Relaxed structures: Ba4Ta2O9

A uniaxial stress strained Ba4Ta2O9 along [1-100]. Positive strain is tensile. The atoms and the rest of the lattice relaxed, so that the only stress is the imposed one.

Ba4Ta2O9 (P63/m), relaxed in HSE06 (VASP):
{"group": "P6_3/m", "cell": {"a": 6.093, "c": 16.506}, "sites": [["Ba", "2a", 0, 0, 0.25], ["Ba", "2b", 0, 0, 0], ["Ba", "4f", "1/3", "2/3", 0.1344], ["O", "6h", 0.0479, 0.577, 0.75], ["O", "12i", 0.1057, 0.3578, 0.6081], ["Ta", "4f", "1/3", "2/3", 0.6595]]}

Ba4Ta2O9 (P63/m), -2.4% uniaxial strain along [1-100], relaxed in HSE06 (VASP):
{"group": "P2_1/m", "cell": {"a": 5.996, "b": 16.633, "c": 5.996, "beta": 118.34}, "sites": [["Ba", "2a", 0, 0, 0], ["Ba", "2e", 0.0066, 0.25, 0.0043], ["Ba", "4f", 0.3318, 0.6348, 0.6678], ["O", "2e", 0.0494, 0.25, 0.5778], ["O", "2e", 0.4317, 0.25, 0.4741], ["O", "2e", 0.4737, 0.75, 0.0445], ["O", "4f", 0.1163, 0.1074, 0.3645], ["O", "4f", 0.2505, 0.11, 0.9012], ["O", "4f", 0.3517, 0.6091, 0.2447], ["Ta", "4f", 0.3363, 0.1601, 0.6702]]}

Ba4Ta2O9 (P63/m), -2.4% uniaxial strain along [1-100], relaxed in PBEsol (Quantum ESPRESSO):
{"group": "P2_1/m", "cell": {"a": 5.967, "b": 16.642, "c": 5.968, "beta": 118.36}, "sites": [["Ba", "2a", 0, 0, 0], ["Ba", "2e", 0.0071, 0.25, 0.005], ["Ba", "4f", 0.3308, 0.6351, 0.6674], ["O", "2e", 0.047, 0.25, 0.5734], ["O", "2e", 0.4362, 0.25, 0.4755], ["O", "2e", 0.4742, 0.75, 0.0408], ["O", "4f", 0.118, 0.1075, 0.3619], ["O", "4f", 0.2476, 0.1106, 0.9018], ["O", "4f", 0.3466, 0.61, 0.2393], ["Ta", "4f", 0.3371, 0.1605, 0.6708]]}

Ba4Ta2O9 (P63/m), -1.2% uniaxial strain along [1-100], relaxed in HSE06 (VASP):
{"group": "P2_1/m", "cell": {"a": 6.044, "b": 16.568, "c": 6.044, "beta": 119.17}, "sites": [["Ba", "2a", 0, 0, 0], ["Ba", "2e", 0.0035, 0.25, 0.002], ["Ba", "4f", 0.3326, 0.6346, 0.6672], ["O", "2e", 0.0488, 0.25, 0.5775], ["O", "2e", 0.4274, 0.25, 0.4725], ["O", "2e", 0.4722, 0.75, 0.0462], ["O", "4f", 0.1111, 0.1077, 0.3612], ["O", "4f", 0.2514, 0.109, 0.8978], ["O", "4f", 0.3546, 0.6086, 0.2484], ["Ta", "4f", 0.3349, 0.1598, 0.6685]]}

Ba4Ta2O9 (P63/m), -1.2% uniaxial strain along [1-100], relaxed in PBEsol (Quantum ESPRESSO):
{"group": "P2_1/m", "cell": {"a": 6.015, "b": 16.575, "c": 6.015, "beta": 119.19}, "sites": [["Ba", "2a", 0, 0, 0], ["Ba", "2e", 0.0037, 0.25, 0.0023], ["Ba", "4f", 0.3321, 0.6349, 0.6671], ["O", "2e", 0.0459, 0.25, 0.573], ["O", "2e", 0.4318, 0.25, 0.4737], ["O", "2e", 0.4731, 0.75, 0.0429], ["O", "4f", 0.1119, 0.1081, 0.3577], ["O", "4f", 0.2479, 0.1096, 0.8978], ["O", "4f", 0.3502, 0.6093, 0.2438], ["Ta", "4f", 0.3352, 0.1602, 0.6686]]}

Ba4Ta2O9 (P63/m), +1.2% uniaxial strain along [1-100], relaxed in HSE06 (VASP):
{"group": "P2_1/m", "cell": {"a": 6.066, "b": 16.443, "c": 6.14, "beta": 119.6}, "sites": [["Ba", "2a", 0, 0, 0], ["Ba", "2e", 0.0014, 0.75, 0.9979], ["Ba", "4f", 0.334, 0.1341, 0.6678], ["O", "2e", 0.0492, 0.75, 0.5796], ["O", "2e", 0.4234, 0.75, 0.4705], ["O", "2e", 0.4696, 0.25, 0.0509], ["O", "4f", 0.1085, 0.6072, 0.3615], ["O", "4f", 0.2553, 0.6076, 0.8947], ["O", "4f", 0.3549, 0.1083, 0.2543], ["Ta", "4f", 0.3348, 0.6592, 0.6667]]}

Ba4Ta2O9 (P63/m), +1.2% uniaxial strain along [1-100], relaxed in PBEsol (Quantum ESPRESSO):
{"group": "P2_1/m", "cell": {"a": 6.037, "b": 16.435, "c": 6.111, "beta": 119.6}, "sites": [["Ba", "2a", 0, 0, 0], ["Ba", "2e", 0.0039, 0.75, 0.002], ["Ba", "4f", 0.3344, 0.6345, 0.6682], ["O", "2e", 0.0437, 0.25, 0.4712], ["O", "2e", 0.4227, 0.25, 0.9522], ["O", "2e", 0.471, 0.75, 0.4245], ["O", "4f", 0.0998, 0.109, 0.7493], ["O", "4f", 0.2486, 0.1076, 0.3578], ["O", "4f", 0.3576, 0.6079, 0.1053], ["Ta", "4f", 0.3315, 0.1595, 0.6666]]}

Ba4Ta2O9 (P63/m), +2.4% uniaxial strain along [1-100], relaxed in HSE06 (VASP):
{"group": "P2_1/m", "cell": {"a": 6.041, "b": 16.364, "c": 6.189, "beta": 119.21}, "sites": [["Ba", "2a", 0, 0, 0], ["Ba", "2e", 0.0077, 0.75, 0.005], ["Ba", "4f", 0.3345, 0.6336, 0.6688], ["O", "2e", 0.0461, 0.25, 0.4701], ["O", "2e", 0.4139, 0.25, 0.946], ["O", "2e", 0.4688, 0.75, 0.4178], ["O", "4f", 0.0951, 0.1084, 0.7433], ["O", "4f", 0.2537, 0.106, 0.3653], ["O", "4f", 0.3639, 0.607, 0.1049], ["Ta", "4f", 0.3302, 0.1588, 0.6668]]}

Ba4Ta2O9 (P63/m), +2.4% uniaxial strain along [1-100], relaxed in PBEsol (Quantum ESPRESSO):
{"group": "P2_1/m", "cell": {"a": 6.011, "b": 16.364, "c": 6.159, "beta": 119.2}, "sites": [["Ba", "2a", 0, 0, 0], ["Ba", "2e", 0.0077, 0.75, 0.0047], ["Ba", "4f", 0.335, 0.6342, 0.6695], ["O", "2e", 0.043, 0.25, 0.4706], ["O", "2e", 0.4183, 0.25, 0.949], ["O", "2e", 0.4699, 0.75, 0.4222], ["O", "4f", 0.0945, 0.1091, 0.7467], ["O", "4f", 0.2494, 0.1065, 0.3613], ["O", "4f", 0.3607, 0.6074, 0.105], ["Ta", "4f", 0.33, 0.1591, 0.6664]]}

Ba4Ta2O9 (P63/m), +2.4% uniaxial strain along [1-100], other dimensions held, relaxed in HSE06 (VASP):
{"group": "P2_1/m", "cell": {"a": 6.092, "b": 16.508, "c": 6.202, "beta": 119.42}, "sites": [["Ba", "2a", 0, 0, 0], ["Ba", "2e", 0.0016, 0.75, 0.9962], ["Ba", "4f", 0.3342, 0.135, 0.6679], ["O", "2e", 0.0518, 0.75, 0.5834], ["O", "2e", 0.4216, 0.75, 0.4705], ["O", "2e", 0.4683, 0.25, 0.054], ["O", "4f", 0.1096, 0.6071, 0.3654], ["O", "4f", 0.2584, 0.608, 0.8954], ["O", "4f", 0.3554, 0.1086, 0.2568], ["Ta", "4f", 0.3355, 0.6592, 0.6671]]}

Ba4Ta2O9 (P63/m), +2.4% uniaxial strain along [1-100], other dimensions held, relaxed in PBEsol (Quantum ESPRESSO):
{"group": "P2_1/m", "cell": {"a": 6.063, "b": 16.507, "c": 6.173, "beta": 119.42}, "sites": [["Ba", "2a", 0, 0, 0], ["Ba", "2e", 0.002, 0.75, 0.9964], ["Ba", "4f", 0.3342, 0.1356, 0.6685], ["O", "2e", 0.0489, 0.75, 0.5792], ["O", "2e", 0.4253, 0.75, 0.4708], ["O", "2e", 0.4694, 0.25, 0.0511], ["O", "4f", 0.11, 0.6075, 0.3614], ["O", "4f", 0.2553, 0.6083, 0.8952], ["O", "4f", 0.3513, 0.1093, 0.2535], ["Ta", "4f", 0.3356, 0.6595, 0.6668]]}
